Cd4IBr7 (Pm)

This crystal was modelled from CdBr2 (R-3m) by replacing 12.5% of the Br by I in an ordered pattern.

Structure relaxed by HSE06+D3 in the program VASP. Also run on that structure: MS-PBEl (VASP). Relaxed separately: r2SCAN+D3(BJ) (our DFT code) and rVV10 (our DFT code).

Computing times, on virtual CPUs of a shared AMD EPYC server
Method | k-points | One run
HSE06+D3 (VASP) | 5×3×2 | not given
rVV10 (our DFT code) | 6×4×2 | 65 s on 1 CPU
r2SCAN+D3(BJ) (our DFT code) | 6×4×2 | 1.8 min on 1 CPU
MS-PBEl (VASP) | 6×4×2 | not given
HSEsol (VASP) | 3×2×1 | not given
One run is the wall time to compute the 12-atom cell from scratch, at fixed geometry with those k-points, plus any analysis of its bands, orbitals and charges, which differs between methods. Semilocal runs correct the energies, forces and stresses of HSE06+D3 (VASP) for a coarse k-mesh, and a single run's time leaves them out.

Spin-orbit coupling is left out of the properties listed below, though the crystal holds I. The formation energy's elemental references include the Br2 molecule and the I2 molecule. HSE06+D3 (VASP): In tests on layered crystals, this functional mostly had a layer's own lattice within 1%, but put the layers 2 to 3% too far apart. MS-PBEl is a meta-GGA “made simple”, meant for molecules on metals. MS-PBEl typically makes a semiconductor's gap 0.7 eV too narrow. The HSE06+D3 k-mesh is coarse, which can put its gap about 0.05 eV off.

The crystal is monoclinic (Pm). Its primitive cell in POSCAR format:
Cd4IBr7
1.0
-2.0303 -3.5166 0
-6.071 3.5051 -0.0016
2.0213 -1.167 -13.0701
I Br Cd
1 7 4
Direct
0 0.8761 0.629
0.5 0.3705 0.6112
0 0.1261 0.3747
0.5 0.6254 0.3748
0 0.7068 0.1215
0.5 0.2066 0.1214
0 0.2957 0.8863
0.5 0.7946 0.8869
0 0.0012 0.0043
0.5 0.5008 0.0044
0.5 0.9991 0.4922
0 0.4971 0.4933

Band gap (eV): HSE06+D3 gives 3.26, r2SCAN+D3(BJ) gives 2.76, MS-PBEl gives 2.75, rVV10 gives 1.78
Formation energy (eV/atom): r2SCAN+D3(BJ) gives −1.198, rVV10 gives −1.097
Volume per atom (Å³): HSE06+D3 gives 31.01, r2SCAN+D3(BJ) gives 30.00, rVV10 gives 30.45
Bulk modulus (GPa): rVV10 gives 22
Harmonic-mean electron mass (m_e): r2SCAN+D3(BJ) gives 0.291, rVV10 gives 0.234
Shear modulus (GPa): rVV10 gives 10

In HSE06+D3 the gap is direct in this ordered cell; the valence edge is mainly I p; the conduction edge is mainly Cd s and Br s.

At 0 K, rVV10 finds no imaginary vibration at the zone centre. Its HSE06+D3 energy of mixing from CdBr2 and CdI2 in the R-3m structure is +4 meV/atom.